Relaxed structures from a DFT study of Br on Se's site in ZnSe (F-43m)

They can include metastable forms and reference structures, such as a clean host or a free molecule. Learned potentials proposed many of the starting structures, and made any amorphous part.

A periodic cell (BrSe26Zn27, charge +1), relaxed in r2SCAN:
54
Lattice="-8.4998 0 8.4998 0 8.4998 8.4998 -8.4998 8.4998 0" pbc="T T T"
Zn -5.664 2.837 2.832
Zn -2.832 5.672 2.841
Zn -0.143 2.985 2.98
Zn -5.543 8.381 2.953
Se -4.247 4.244 4.247
Se -7.099 7.072 4.258
Se -9.923 9.892 4.261
Zn -2.832 2.844 5.666
Zn -11.333 5.674 5.664
Zn -5.654 5.671 5.662
Zn -0.008 5.671 5.668
Zn -8.489 8.509 5.691
Zn -2.83 8.489 5.664
Zn -5.667 11.33 5.693
Se -7.106 4.259 7.069
Se -9.917 7.081 7.079
Se -4.25 7.082 7.085
Se -12.735 9.893 7.074
Se -7.077 9.914 7.092
Se -9.913 12.744 7.085
Zn -5.523 2.979 8.356
Zn -0.115 8.385 8.377
Zn -8.494 5.699 8.502
Zn -2.829 5.672 8.49
Zn -11.306 8.509 8.506
Zn -5.664 8.502 8.5
Zn -8.498 11.337 8.498
Zn -2.858 11.332 8.502
Zn -5.67 14.147 8.505
Se -9.927 4.259 9.89
Se -12.738 7.071 9.897
Se -7.081 7.088 9.918
Br -15.579 9.893 9.915
Se -9.906 9.915 9.916
Se -4.255 9.915 9.915
Se -7.079 12.738 9.915
Se -12.733 12.756 9.94
Se -9.92 15.571 9.935
Zn -5.668 5.697 11.327
Zn -8.498 8.504 11.331
Zn -2.854 8.51 11.324
Zn -11.305 11.33 11.329
Zn -8.49 14.146 11.324
Se -9.909 7.08 12.746
Se -7.081 9.913 12.74
Se -12.737 9.934 12.76
Se -15.553 12.758 12.764
Se -9.917 12.753 12.751
Se -12.745 15.581 12.751
Zn -5.671 8.51 14.141
Zn -8.495 11.331 14.138
Se -9.924 9.936 15.572
Se -12.745 12.753 15.581
Se -15.56 15.57 15.574

A periodic cell (BrSe26Zn27, charge -1), relaxed in r2SCAN:
54
Lattice="-8.4998 0 8.4998 0 8.4998 8.4998 -8.4998 8.4998 0" pbc="T T T"
Zn -8.044 7.939 0.445
Zn -6.41 7.794 2.098
Zn -2.864 0.047 2.832
Zn -5.677 2.892 2.815
Zn -0.12 3.105 2.985
Se -9.9 9.942 4.242
Se -4.243 4.28 4.258
Se -7.156 7.062 4.327
Zn -5.66 0.049 5.625
Zn -2.832 2.855 5.666
Zn -11.31 5.663 5.683
Zn -5.651 5.735 5.658
Zn -8.486 8.553 5.7
Se -7.097 4.316 7.047
Se -9.916 7.13 7.092
Se -4.231 7.121 7.078
Se -12.758 9.946 7.097
Se -7.066 9.956 7.106
Se -9.923 12.769 7.084
Zn -5.518 3.105 8.381
Zn -14.077 5.651 8.426
Zn -8.492 5.721 8.506
Zn -2.863 5.693 8.492
Zn -5.655 8.517 8.5
Zn -11.308 8.555 8.521
Zn -8.483 11.381 8.518
Se -9.95 4.318 9.903
Se -12.675 7.061 9.851
Se -7.065 7.1 9.937
Se -9.896 9.957 9.935
Se -4.254 9.958 9.914
Se -7.077 12.808 9.915
Br -15.494 10.488 10.009
Se -12.682 12.789 9.975
Se -10.049 15.51 10.008
Zn -8.5 8.518 11.346
Zn -11.338 5.733 11.351
Zn -11.383 11.26 11.445
Zn -14.149 14.198 11.358
Zn -8.567 14.151 11.408
Se -12.8 9.793 12.704
Se -7.081 9.96 12.74
Se -9.916 7.12 12.772
Se -9.925 12.673 12.819
Se -15.527 12.788 12.823
Se -12.719 15.609 12.772
Zn -8.511 5.692 14.149
Zn -14.054 11.263 14.121
Zn -11.281 8.671 14.216
Zn -8.54 11.258 14.269
Se -15.48 15.509 15.446
Se -12.67 12.672 15.573
Se -9.73 9.767 15.763
Zn -11.221 11.256 16.957

A periodic cell (BrSe26Zn27, atomic moments summing to 0.6 μB), relaxed in r2SCAN:
54
Lattice="-8.4998 0 8.4998 0 8.4998 8.4998 -8.4998 8.4998 0" pbc="T T T"
Zn -8.322 8.281 0.174
Zn -6.356 7.906 2.148
Zn -5.66 2.861 2.838
Zn -2.849 0.026 2.857
Zn -0.141 3.119 3.024
Se -4.246 4.285 4.252
Se -7.168 7.063 4.279
Se -9.914 9.956 4.259
Zn -5.641 0.025 5.649
Zn -5.632 5.749 5.649
Zn -8.487 2.775 5.746
Zn -2.824 2.89 5.675
Zn -11.304 5.64 5.696
Zn -8.5 8.555 5.696
Se -7.089 4.328 7.05
Se -9.913 7.112 7.087
Se -4.215 7.121 7.095
Se -7.063 9.937 7.097
Se -12.74 9.957 7.085
Se -9.9 12.78 7.1
Zn -5.475 3.119 8.357
Zn -11.251 2.776 8.513
Zn -8.484 5.731 8.515
Zn -2.815 5.711 8.516
Zn -5.653 8.519 8.503
Zn -11.304 8.554 8.499
Zn -8.488 11.353 8.51
Se -12.723 7.066 9.834
Se -9.947 4.328 9.911
Se -7.058 7.102 9.941
Se -9.903 9.937 9.935
Se -4.239 9.93 9.931
Br -15.552 10.324 9.946
Se -7.074 12.768 9.926
Se -12.666 12.789 9.99
Se -9.934 15.546 10.016
Zn -8.496 8.518 11.345
Zn -11.351 5.75 11.365
Zn -11.385 11.228 11.44
Zn -8.551 14.077 11.415
Zn -14.146 14.201 11.353
Se -12.828 9.757 12.67
Se -9.903 7.12 12.783
Se -7.067 9.93 12.759
Se -9.93 12.653 12.816
Se -15.507 12.788 12.834
Se -12.711 15.583 12.787
Zn -14.057 11.228 14.115
Zn -8.484 5.71 14.184
Zn -11.314 8.617 14.184
Se -12.682 12.653 15.57
Se -15.481 15.544 15.562
Se -9.771 9.805 15.728
Zn -14.084 14.077 16.949

A periodic cell (BrSe63Zn64, charge +1), relaxed in r2SCAN:
128
Lattice="-11.333 0 11.333 0 11.333 11.333 -11.333 11.333 0" pbc="T T T"
Zn -5.67 5.665 0.004
Zn -5.676 2.84 2.839
Zn -8.494 5.659 2.839
Zn -2.847 5.682 2.842
Zn -5.653 8.487 2.844
Zn -0.148 2.982 2.983
Zn -8.363 11.196 2.971
Se -4.25 4.249 4.251
Se -7.082 7.081 4.252
Se -9.934 9.903 4.263
Se -12.761 12.729 4.263
Zn -5.669 0.005 5.663
Zn -8.494 2.84 5.657
Zn -2.848 2.843 5.682
Zn -11.33 5.665 5.663
Zn -5.664 5.67 5.67
Zn -0.008 5.683 5.682
Zn -14.167 8.501 5.668
Zn -8.49 8.487 5.681
Zn -2.836 8.498 5.67
Zn -11.328 11.337 5.7
Zn -5.653 11.324 5.681
Zn -8.502 14.162 5.701
Se -7.082 4.249 7.083
Se -9.92 7.082 7.084
Se -4.249 7.081 7.084
Se -12.751 9.914 7.086
Se -7.082 9.914 7.085
Se -15.582 12.745 7.084
Se -9.916 12.748 7.1
Se -12.75 15.582 7.085
Zn -5.652 2.844 8.486
Zn -14.167 5.669 8.499
Zn -8.491 5.682 8.486
Zn -2.835 5.67 8.498
Zn -16.999 8.501 8.499
Zn -11.33 8.505 8.503
Zn -5.664 8.498 8.498
Zn -0.009 8.488 8.487
Zn -14.163 11.338 8.503
Zn -8.494 11.329 8.51
Zn -2.846 11.324 8.488
Zn -11.338 14.173 8.51
Zn -5.669 14.165 8.503
Zn -8.503 16.998 8.504
Se -9.936 4.26 9.905
Se -12.751 7.085 9.915
Se -7.082 7.082 9.916
Se -15.58 9.914 9.915
Se -9.918 9.916 9.918
Se -4.25 9.914 9.916
Se -18.403 12.729 9.905
Se -12.748 12.747 9.918
Se -7.083 12.75 9.918
Se -15.582 15.582 9.917
Se -9.914 15.581 9.918
Se -12.75 18.415 9.916
Zn -8.354 2.978 11.188
Zn -0.137 11.196 11.196
Zn -11.329 5.702 11.337
Zn -5.652 5.682 11.325
Zn -14.164 8.505 11.336
Zn -8.494 8.511 11.328
Zn -2.846 8.488 11.324
Zn -16.967 11.337 11.338
Zn -11.331 11.337 11.336
Zn -5.675 11.329 11.328
Zn -14.156 14.173 11.328
Zn -8.502 14.166 11.336
Zn -2.867 14.163 11.336
Zn -11.338 16.992 11.328
Zn -8.503 19.802 11.337
Se -12.761 4.26 12.73
Se -15.583 7.082 12.746
Se -18.404 9.903 12.732
Se -12.749 9.917 12.749
Se -7.084 15.582 12.749
Se -9.916 7.098 12.75
Se -7.083 9.917 12.752
Br -21.25 12.733 12.75
Se -15.567 12.749 12.75
Se -9.916 12.749 12.75
Se -4.264 12.749 12.75
Se -18.404 15.592 12.771
Se -12.748 15.581 12.752
Se -15.582 18.416 12.754
Se -9.916 18.4 12.75
Se -12.76 21.236 12.77
Zn -8.503 5.702 14.162
Zn -11.339 8.511 14.172
Zn -5.669 8.505 14.163
Zn -14.157 11.329 14.172
Zn -8.502 11.337 14.164
Zn -2.865 11.337 14.162
Zn -16.966 14.163 14.164
Zn -11.331 14.166 14.165
Zn -14.162 16.998 14.163
Zn -11.329 19.802 14.163
Se -12.75 7.082 15.584
Se -15.582 9.914 15.585
Se -9.915 9.917 15.583
Se -7.083 12.747 15.583
Se -18.404 12.767 15.596
Se -12.749 12.75 15.583
Se -21.228 15.593 15.596
Se -15.58 15.584 15.585
Se -9.918 15.582 15.583
Se -18.414 18.418 15.585
Se -12.751 18.413 15.585
Se -15.584 21.247 15.585
Zn -8.503 8.505 16.997
Zn -11.339 11.329 16.991
Zn -14.163 14.165 16.997
Zn -16.998 17.002 17.001
Se -12.75 9.914 18.416
Se -9.916 12.749 18.401
Se -15.582 12.752 18.417
Se -18.414 15.584 18.42
Se -12.751 15.584 18.414
Se -21.245 18.416 18.418
Se -15.583 18.416 18.417
Se -18.414 21.247 18.414
Zn -8.504 11.338 19.8
Zn -11.33 14.163 19.799
Se -12.76 12.768 21.239
Se -15.585 15.584 21.248
Se -18.414 18.413 21.248
Se -21.23 21.236 21.238

A periodic cell (BrSe26Zn27, charge +1), relaxed in HSE06:
54
Lattice="-8.4998 0 8.4998 0 8.4998 8.4998 -8.4998 8.4998 0" pbc="T T T"
Zn -5.664 2.837 2.832
Zn -2.832 5.672 2.841
Zn -0.143 2.985 2.98
Zn -5.543 8.381 2.953
Se -4.247 4.244 4.247
Se -7.099 7.072 4.258
Se -9.923 9.892 4.261
Zn -2.832 2.844 5.666
Zn -11.333 5.674 5.664
Zn -5.654 5.671 5.662
Zn -0.008 5.671 5.668
Zn -8.489 8.509 5.691
Zn -2.83 8.489 5.664
Zn -5.667 11.33 5.693
Se -7.106 4.259 7.069
Se -9.917 7.081 7.079
Se -4.25 7.082 7.085
Se -12.735 9.893 7.074
Se -7.077 9.914 7.092
Se -9.913 12.744 7.085
Zn -5.523 2.979 8.356
Zn -0.115 8.385 8.377
Zn -8.494 5.699 8.502
Zn -2.829 5.672 8.49
Zn -11.306 8.509 8.506
Zn -5.664 8.502 8.5
Zn -8.498 11.337 8.498
Zn -2.858 11.332 8.502
Zn -5.67 14.147 8.505
Se -9.927 4.259 9.89
Se -12.738 7.071 9.897
Se -7.081 7.088 9.918
Br -15.579 9.893 9.915
Se -9.906 9.915 9.916
Se -4.255 9.915 9.915
Se -7.079 12.738 9.915
Se -12.733 12.756 9.94
Se -9.92 15.571 9.935
Zn -5.668 5.697 11.327
Zn -8.498 8.504 11.331
Zn -2.854 8.51 11.324
Zn -11.305 11.33 11.329
Zn -8.49 14.146 11.324
Se -9.909 7.08 12.746
Se -7.081 9.913 12.74
Se -12.737 9.934 12.76
Se -15.553 12.758 12.764
Se -9.917 12.753 12.751
Se -12.745 15.581 12.751
Zn -5.671 8.51 14.141
Zn -8.495 11.331 14.138
Se -9.924 9.936 15.572
Se -12.745 12.753 15.581
Se -15.56 15.57 15.574

A periodic cell (BrSe26Zn27, net moment 1 μB), relaxed in HSE06:
54
Lattice="-8.4998 0 8.4998 0 8.4998 8.4998 -8.4998 8.4998 0" pbc="T T T"
Zn -5.662 2.839 2.834
Zn -2.834 5.672 2.837
Zn -5.553 8.388 2.943
Zn -0.125 2.966 2.962
Se -4.246 4.247 4.249
Se -7.1 7.072 4.258
Se -9.923 9.896 4.26
Zn -2.831 2.838 5.665
Zn -11.332 5.673 5.664
Zn -5.658 5.673 5.662
Zn -0.003 5.67 5.669
Zn -8.493 8.509 5.687
Zn -2.831 8.496 5.665
Zn -5.668 11.332 5.688
Se -7.101 4.259 7.072
Se -9.915 7.08 7.08
Se -4.248 7.082 7.084
Se -12.737 9.896 7.074
Se -7.079 9.914 7.091
Se -9.915 12.747 7.082
Zn -5.538 2.964 8.373
Zn -0.11 8.388 8.385
Zn -8.493 5.694 8.502
Zn -2.828 5.672 8.494
Zn -11.309 8.508 8.502
Zn -5.662 8.503 8.498
Zn -8.5 11.34 8.496
Zn -2.852 11.334 8.503
Zn -5.669 14.149 8.503
Se -9.923 4.259 9.895
Se -12.738 7.072 9.896
Se -7.08 7.089 9.917
Br -15.579 9.9 9.918
Se -9.906 9.915 9.916
Se -4.253 9.915 9.916
Se -7.08 12.739 9.916
Se -12.735 12.758 9.936
Se -9.922 15.572 9.934
Zn -5.667 5.692 11.328
Zn -8.499 8.503 11.333
Zn -2.85 8.508 11.328
Zn -11.309 11.332 11.328
Zn -8.493 14.15 11.327
Se -9.911 7.081 12.748
Se -7.08 9.914 12.742
Se -12.746 15.58 12.75
Se -12.739 9.934 12.757
Se -9.916 12.75 12.751
Se -15.558 12.758 12.761
Zn -5.667 8.508 14.146
Zn -8.493 11.333 14.144
Se -9.922 9.935 15.574
Se -12.744 12.749 15.58
Se -15.561 15.571 15.573

A periodic cell (BrSe26Zn27, charge -1), relaxed in HSE06:
54
Lattice="-8.4998 0 8.4998 0 8.4998 8.4998 -8.4998 8.4998 0" pbc="T T T"
Zn -8.059 7.966 0.432
Zn -6.398 7.819 2.109
Zn -2.869 0.043 2.835
Zn -5.682 2.898 2.814
Zn -0.123 3.105 2.986
Se -9.91 9.95 4.244
Se -4.245 4.28 4.254
Se -7.15 7.06 4.334
Zn -5.659 0.045 5.626
Zn -2.833 2.86 5.668
Zn -11.311 5.656 5.686
Zn -5.644 5.736 5.661
Zn -8.489 8.558 5.697
Se -7.099 4.318 7.041
Se -9.914 7.124 7.087
Se -4.226 7.129 7.076
Se -12.756 9.95 7.091
Se -7.066 9.958 7.101
Se -9.918 12.772 7.084
Zn -5.516 3.107 8.376
Zn -8.49 5.718 8.509
Zn -2.863 5.693 8.486
Zn -5.654 8.521 8.499
Zn -11.306 8.557 8.514
Zn -8.482 11.384 8.519
Se -9.955 4.318 9.902
Se -12.67 7.062 9.855
Se -7.063 7.103 9.936
Se -9.899 9.958 9.934
Se -4.254 9.959 9.917
Se -7.082 12.825 9.915
Br -15.478 10.505 10.021
Se -12.675 12.785 9.977
Se -10.056 15.503 10.006
Zn -8.5 8.521 11.346
Zn -11.336 5.736 11.355
Zn -11.391 11.252 11.449
Zn -14.15 14.191 11.353
Zn -8.577 14.153 11.416
Se -12.809 9.764 12.69
Se -7.079 9.96 12.743
Se -9.922 7.128 12.775
Se -9.926 12.664 12.823
Se -15.523 12.784 12.829
Se -12.72 15.599 12.775
Zn -8.515 5.693 14.142
Zn -14.05 11.251 14.11
Zn -11.279 8.677 14.219
Zn -8.541 11.249 14.278
Se -15.484 15.503 15.438
Se -12.671 12.663 15.573
Se -9.718 9.747 15.778
Zn -14.076 14.153 16.921
Zn -11.215 11.248 16.958

A periodic cell (BrSe26Zn27, net moment 1 μB), relaxed in HSE06:
54
Lattice="-8.4998 0 8.4998 0 8.4998 8.4998 -8.4998 8.4998 0" pbc="T T T"
Zn -8.322 8.267 0.175
Zn -6.344 7.913 2.158
Zn -5.662 2.866 2.836
Zn -2.849 0.029 2.856
Zn -0.143 3.117 3.026
Se -4.244 4.283 4.255
Se -7.159 7.064 4.285
Se -9.911 9.954 4.259
Zn -5.642 0.028 5.648
Zn -5.631 5.748 5.649
Zn -8.488 2.775 5.747
Zn -2.822 2.886 5.677
Zn -11.305 5.644 5.694
Zn -8.497 8.553 5.696
Se -7.086 4.325 7.053
Se -9.914 7.113 7.088
Se -4.218 7.117 7.095
Se -7.065 9.938 7.097
Se -12.741 9.954 7.087
Se -9.899 12.78 7.1
Zn -5.473 3.118 8.355
Zn -11.251 2.775 8.512
Zn -8.483 5.732 8.515
Zn -2.821 5.708 8.513
Zn -5.652 8.519 8.503
Zn -11.306 8.554 8.504
Zn -8.485 11.356 8.514
Se -12.716 7.066 9.843
Se -9.945 4.327 9.913
Se -7.057 7.104 9.942
Se -9.902 9.938 9.935
Se -4.241 9.932 9.935
Br -15.551 10.344 9.947
Se -7.073 12.775 9.926
Se -12.671 12.786 9.988
Se -9.948 15.54 10.014
Zn -8.495 8.519 11.346
Zn -11.35 5.749 11.367
Zn -11.389 11.226 11.439
Zn -8.553 14.083 11.418
Zn -14.145 14.202 11.354
Se -12.831 9.75 12.668
Se -9.903 7.117 12.78
Se -7.063 9.932 12.758
Se -9.932 12.65 12.818
Se -15.511 12.785 12.829
Se -12.711 15.587 12.786
Zn -14.059 11.227 14.11
Zn -8.487 5.707 14.178
Zn -11.317 8.616 14.181
Se -15.483 15.54 15.548
Se -12.68 12.651 15.568
Se -9.771 9.801 15.727
Zn -14.08 14.084 16.947

A periodic cell (BrSe26Zn27, charge +1), relaxed in DD-RSH-CAM:
54
Lattice="-8.4998 0 8.4998 0 8.4998 8.4998 -8.4998 8.4998 0" pbc="T T T"
Zn -5.661 2.84 2.834
Zn -5.556 8.396 2.941
Zn -0.128 2.969 2.962
Se -7.098 7.078 4.249
Se -4.244 4.249 4.253
Se -9.915 9.894 4.253
Zn -2.832 2.834 5.667
Zn -11.33 5.673 5.664
Zn -5.663 5.671 5.663
Zn -8.489 8.508 5.689
Zn -2.831 8.498 5.666
Zn -5.667 11.328 5.692
Se -7.104 4.251 7.076
Se -9.915 7.083 7.081
Se -4.244 7.075 7.082
Se -12.747 9.892 7.08
Se -7.081 9.914 7.093
Se -9.915 12.75 7.078
Zn -5.538 2.966 8.371
Zn -0.105 8.398 8.39
Zn -8.492 5.697 8.502
Zn -2.828 5.67 8.499
Zn -11.307 8.51 8.506
Zn -5.66 8.5 8.496
Zn -8.501 11.34 8.496
Zn -2.857 11.329 8.501
Zn -5.671 14.147 8.505
Se -9.919 4.251 9.89
Se -12.747 7.08 9.897
Se -7.079 7.089 9.914
Br -15.578 9.904 9.917
Se -9.903 9.913 9.918
Se -4.254 9.914 9.916
Se -7.081 12.739 9.917
Se -12.743 12.751 9.94
Se -9.912 15.579 9.933
Zn -11.333 5.671 11.332
Zn -5.67 5.697 11.328
Zn -8.498 8.5 11.335
Zn -2.852 8.509 11.323
Zn -11.306 11.33 11.328
Zn -8.492 14.147 11.325
Se -7.081 9.917 12.741
Se -9.915 12.751 12.749
Se -12.744 15.583 12.749
Se -9.916 7.077 12.752
Se -12.742 9.934 12.752
Se -15.556 12.749 12.756
Zn -5.673 8.508 14.14
Zn -8.495 11.331 14.139
Zn -8.497 5.672 14.168
Se -9.916 9.934 15.578
Se -12.744 12.752 15.58
Se -15.562 15.58 15.584

A periodic cell (BrSe26Zn27, net moment 1 μB), relaxed in DD-RSH-CAM:
54
Lattice="-8.4998 0 8.4998 0 8.4998 8.4998 -8.4998 8.4998 0" pbc="T T T"
Zn -8.317 8.276 0.18
Zn -6.332 7.929 2.171
Zn -5.664 2.868 2.835
Zn -2.853 0.029 2.855
Zn -0.136 3.113 3.02
Se -4.243 4.282 4.256
Se -7.153 7.074 4.292
Se -9.908 9.952 4.253
Zn -5.643 0.029 5.645
Zn -8.49 2.771 5.749
Zn -2.822 2.879 5.677
Zn -11.305 5.642 5.695
Zn -5.628 5.75 5.65
Zn -8.496 8.557 5.698
Se -7.088 4.326 7.051
Se -9.915 7.115 7.087
Se -4.214 7.121 7.092
Se -7.062 9.944 7.097
Se -12.746 9.952 7.09
Se -9.901 12.78 7.098
Zn -5.479 3.113 8.363
Zn -11.248 2.771 8.509
Zn -8.483 5.732 8.515
Zn -2.822 5.708 8.514
Zn -5.652 8.519 8.502
Zn -11.303 8.558 8.505
Zn -8.484 11.359 8.515
Se -12.709 7.075 9.848
Se -9.947 4.327 9.911
Se -7.056 7.105 9.942
Se -9.902 9.943 9.937
Se -4.243 9.935 9.933
Br -15.548 10.349 9.95
Se -7.073 12.785 9.926
Se -12.668 12.783 9.993
Se -9.95 15.544 10.015
Zn -8.496 8.519 11.347
Zn -11.349 5.75 11.37
Zn -11.4 11.213 11.444
Zn -8.552 14.088 11.423
Zn -14.144 14.199 11.355
Se -12.861 9.714 12.637
Se -9.906 7.121 12.785
Se -7.066 9.935 12.755
Se -9.936 12.644 12.817
Se -15.505 12.781 12.832
Se -12.71 15.585 12.787
Zn -14.053 11.213 14.099
Zn -8.486 5.707 14.177
Zn -11.325 8.625 14.173
Se -15.482 15.545 15.547
Se -12.681 12.644 15.565
Se -9.767 9.791 15.731
Zn -14.076 14.089 16.947

A periodic cell (BrSe26Zn27, charge -1), relaxed in DD-RSH-CAM:
54
Lattice="-8.4998 0 8.4998 0 8.4998 8.4998 -8.4998 8.4998 0" pbc="T T T"
Zn -8.071 7.989 0.421
Zn -6.38 7.844 2.126
Zn -2.874 0.046 2.834
Zn -5.687 2.906 2.809
Zn -8.578 5.662 2.918
Zn -0.12 3.098 2.983
Se -9.909 9.945 4.241
Se -4.244 4.277 4.255
Se -7.15 7.066 4.344
Zn -5.66 0.048 5.62
Zn -2.833 2.852 5.668
Zn -11.31 5.654 5.686
Zn -5.641 5.734 5.661
Zn -8.488 8.563 5.703
Se -7.1 4.318 7.04
Se -9.915 7.126 7.087
Se -4.227 7.129 7.077
Se -12.759 9.946 7.092
Se -7.067 9.966 7.107
Se -9.92 12.769 7.083
Zn -5.519 3.099 8.379
Zn -14.075 5.661 8.419
Zn -8.49 5.718 8.508
Zn -2.862 5.69 8.484
Zn -5.656 8.521 8.5
Zn -11.3 8.562 8.515
Zn -8.477 11.394 8.524
Se -9.955 4.318 9.9
Se -12.66 7.068 9.856
Se -7.062 7.1 9.937
Se -9.893 9.965 9.933
Se -4.26 9.966 9.917
Se -7.082 12.845 9.915
Br -15.479 10.503 10.02
Se -12.674 12.784 9.979
Se -10.064 15.508 10.007
Zn -8.499 8.521 11.344
Zn -11.336 5.735 11.358
Zn -11.4 11.24 11.447
Zn -14.148 14.188 11.355
Se -12.828 9.736 12.671
Se -7.079 9.966 12.736
Se -9.92 7.128 12.774
Se -9.93 12.653 12.826
Se -15.521 12.782 12.831
Se -12.72 15.6 12.776
Zn -8.517 5.69 14.144
Zn -14.051 11.239 14.102
Zn -11.281 8.669 14.217
Zn -8.537 11.241 14.284
Se -15.483 15.508 15.43
Se -12.668 12.652 15.569
Se -9.706 9.728 15.79
Zn -11.21 11.24 16.962

A periodic cell (BrSe26Zn27, net moment 1 μB), relaxed in DD-RSH-CAM:
54
Lattice="-8.4998 0 8.4998 0 8.4998 8.4998 -8.4998 8.4998 0" pbc="T T T"
Zn -5.66 2.842 2.837
Zn -0.104 2.943 2.94
Zn -5.566 8.402 2.93
Se -4.242 4.252 4.254
Se -7.101 7.079 4.251
Se -9.917 9.896 4.253
Zn -11.331 5.673 5.664
Zn -5.667 5.673 5.661
Zn -8.495 8.509 5.685
Zn -11.331 11.328 5.666
Zn -5.67 11.333 5.685
Se -7.099 4.254 7.078
Se -9.915 7.08 7.082
Se -4.243 7.078 7.08
Se -12.745 9.894 7.079
Se -7.081 9.915 7.092
Se -9.917 12.752 7.077
Zn -5.558 2.942 8.393
Zn -0.096 8.402 8.4
Zn -8.492 5.692 8.503
Zn -11.311 8.509 8.501
Zn -5.66 8.501 8.496
Zn -8.503 11.343 8.494
Zn -2.85 11.333 8.505
Zn -5.669 14.149 8.502
Zn -11.326 14.171 8.504
Se -9.918 4.255 9.896
Se -12.744 7.079 9.894
Se -7.08 7.091 9.916
Br -15.578 9.901 9.917
Se -9.905 9.914 9.916
Se -4.255 9.915 9.917
Se -7.08 12.739 9.916
Se -12.743 12.755 9.936
Se -9.915 15.579 9.937
Zn -11.335 5.673 11.328
Zn -5.668 5.691 11.329
Zn -8.5 8.501 11.336
Zn -2.849 8.508 11.329
Zn -11.312 11.333 11.325
Zn -8.494 14.149 11.327
Se -7.08 9.915 12.741
Se -12.746 15.581 12.749
Se -9.917 7.079 12.752
Se -12.743 9.935 12.752
Se -9.916 12.747 12.752
Se -15.56 12.753 12.754
Zn -5.667 8.508 14.145
Zn -8.491 11.334 14.145
Zn -11.331 8.504 14.165
Zn -16.992 14.172 14.169
Se -9.917 9.936 15.578
Se -12.743 12.748 15.58
Se -15.559 15.579 15.581
